Relaxed structures: MgZn3O4

In MgZn3O4, one Mg atom in 4 was replaced by Y or Bi. All runs used one cell of 32 atoms, in which the atoms and the lattice relaxed.

Y substituting for Mg in MgZn3O4 (P3m1), 1 in 4, relaxed in LDA (VASP):
{"group": "P3m1", "cell": {"a": 6.544, "c": 10.234}, "sites": [["Mg", "3d", 0.1666, 0.3332, 0.7526], ["O", "1a", 0, 0, 0.3102], ["O", "1a", 0, 0, 0.8054], ["O", "1c", "2/3", "1/3", 0.0448], ["O", "1c", "2/3", "1/3", 0.551], ["O", "3d", 0.0221, 0.5111, 0.8142], ["O", "3d", 0.1646, 0.3291, 0.0582], ["O", "3d", 0.1674, 0.3347, 0.5609], ["O", "3d", 0.5007, 0.0013, 0.3028], ["Y", "1c", "2/3", "1/3", 0.7598], ["Zn", "1a", 0, 0, 0.0007], ["Zn", "1a", 0, 0, 0.5018], ["Zn", "1c", "2/3", "1/3", 0.2458], ["Zn", "3d", 0.0067, 0.5033, 0.4938], ["Zn", "3d", 0.0087, 0.5044, 0.0113], ["Zn", "3d", 0.1648, 0.3296, 0.2522]]}

Bi substituting for Mg in MgZn3O4 (P3m1), 1 in 4, relaxed in r2SCAN (VASP):
{"group": "P3m1", "cell": {"a": 6.606, "c": 10.521}, "sites": [["Bi", "1c", "2/3", "1/3", 0.7429], ["Mg", "3d", 0.1661, 0.3322, 0.7544], ["O", "1a", 0, 0, 0.313], ["O", "1a", 0, 0, 0.8067], ["O", "1c", "2/3", "1/3", 0.0569], ["O", "1c", "2/3", "1/3", 0.5265], ["O", "3d", 0.0038, 0.5019, 0.3019], ["O", "3d", 0.0262, 0.5131, 0.8194], ["O", "3d", 0.1643, 0.3286, 0.0586], ["O", "3d", 0.1678, 0.3356, 0.5655], ["Zn", "1a", 0, 0, 0.0002], ["Zn", "1a", 0, 0, 0.5022], ["Zn", "1c", "2/3", "1/3", 0.2532], ["Zn", "3d", 0.0034, 0.5017, 0.014], ["Zn", "3d", 0.0147, 0.5073, 0.4892], ["Zn", "3d", 0.1638, 0.3276, 0.249]]}

Bi substituting for Mg in MgZn3O4 (P3m1), 1 in 4, relaxed in LDA (VASP):
{"group": "P3m1", "cell": {"a": 6.518, "c": 10.413}, "sites": [["Bi", "1c", "2/3", "1/3", 0.7401], ["Mg", "3d", 0.1659, 0.3319, 0.7541], ["O", "1a", 0, 0, 0.3135], ["O", "1a", 0, 0, 0.8079], ["O", "1c", "2/3", "1/3", 0.0587], ["O", "1c", "2/3", "1/3", 0.5224], ["O", "3d", 0.0041, 0.5021, 0.3019], ["O", "3d", 0.0256, 0.5128, 0.8211], ["O", "3d", 0.1642, 0.3284, 0.0593], ["O", "3d", 0.1677, 0.3355, 0.5647], ["Zn", "1a", 0, 0, 0.5022], ["Zn", "1a", 0, 0, 0.9999], ["Zn", "1c", "2/3", "1/3", 0.2534], ["Zn", "3d", 0.0031, 0.5016, 0.0138], ["Zn", "3d", 0.0151, 0.5076, 0.4889], ["Zn", "3d", 0.1638, 0.3275, 0.2494]]}
